Crystal record: AgHg2ScSe2S2 (P1)

AgHg2ScSe2S2 was modelled from AgHg2InS4 (I-42m) by replacing 50% of the S by Se in an ordered pattern, then rearranging the Se and S atoms into a pattern of space group P1, then replacing In by Sc.

Method
r2SCAN: meta-GGA DFT (VASP), gave the structure
HSE06: hybrid DFT (VASP), at the r2SCAN geometry
PBEsol: plane-wave DFT (GPAW), relaxed for itself

Computing times, on virtual CPUs of a shared Intel Xeon server
Method | k-points | One run
r2SCAN (VASP) | 4×4×3 | not given
r2SCAN (GPAW) | 4×4×3 | 44 min on 8 CPUs
PBEsol (GPAW) | 4×4×3 | 4.8 min on 8 CPUs
TM (VASP) | 4×4×3 | not given
B1WC (VASP) | 2×2×2 | not given
HSE06 (VASP) | 2×2×2 | not given
One run is the wall time to compute the 16-atom cell from scratch, at fixed geometry with those k-points, plus any analysis of its bands, orbitals and charges, which differs between methods. Semilocal runs correct the energies, forces and stresses of HSE06 (VASP) for a coarse k-mesh, and a single run's time leaves them out.

Spin-orbit coupling is left out of the properties listed below, though the crystal holds Hg. The formation energy's elemental references include the S8 molecule. The HSE06 k-mesh is coarse, which can put its gap about 0.1 eV off.

Structure
The crystal is triclinic (P1). Its primitive cell in POSCAR format:
AgHg2ScSe2S2
1.0
-2.9761 2.9818 -5.9544
2.9927 -2.9797 -5.9619
-6.0116 -6.0041 0.0095
Se S Ag Sc Hg
4 4 2 2 4
Direct
0.3516 0.8599 0.9997
0.8879 0.3749 0.4952
0.8774 0.895 0.7537
0.3651 0.8556 0.4953
0.3923 0.3683 0.2393
0.8658 0.4039 0.9974
0.3905 0.3669 0.7614
0.8724 0.8827 0.2568
0.9612 0.0464 0.0235
0.5056 0.4635 0.5029
0.5109 0.4842 0.9997
0.9914 0.0023 0.4921
0.4907 0.9877 0.7494
0.0213 0.5086 0.2405
0.0194 0.5098 0.7495
0.4966 0.9902 0.2437

Properties
Method | Band gap (eV) | Formation energy (eV/atom) | Volume per atom (Å³) | Harmonic-mean electron mass (m_e)
r2SCAN | 1.12 | −0.701 | 26.69 | 0.268
HSE06 | 1.70 | n/a | n/a | n/a
PBEsol | 0.91 | −0.606 | 25.72 | 0.271

In r2SCAN the gap is nearly direct; the valence edge is mainly Se p and Ag d.

Stability
At 0 K, the machine-learned potential PET-OMAD-S finds no imaginary vibration at the zone centre.